Relaxed structures: Y3ScO6

In Y3ScO6, every Y atom was replaced by Ga, In or La. Each began in the structure of Y3ScO6, and the atoms and the lattice relaxed within its symmetry.

In3ScO6 (R3), held on the lattice of Y3ScO6, relaxed in PBEsol (VASP):
{"group": "R3", "cell": {"a": 5.646, "c": 14.685}, "sites": [["In", "3a", 0, 0, 0.3583], ["In", "3a", 0, 0, 0.6439], ["In", "3a", 0, 0, 0.8575], ["O", "9b", 0.004, 0.7096, 0.2481], ["O", "9b", 0.0114, 0.3079, 0.7503], ["Sc", "3a", 0, 0, 0.1452]]}
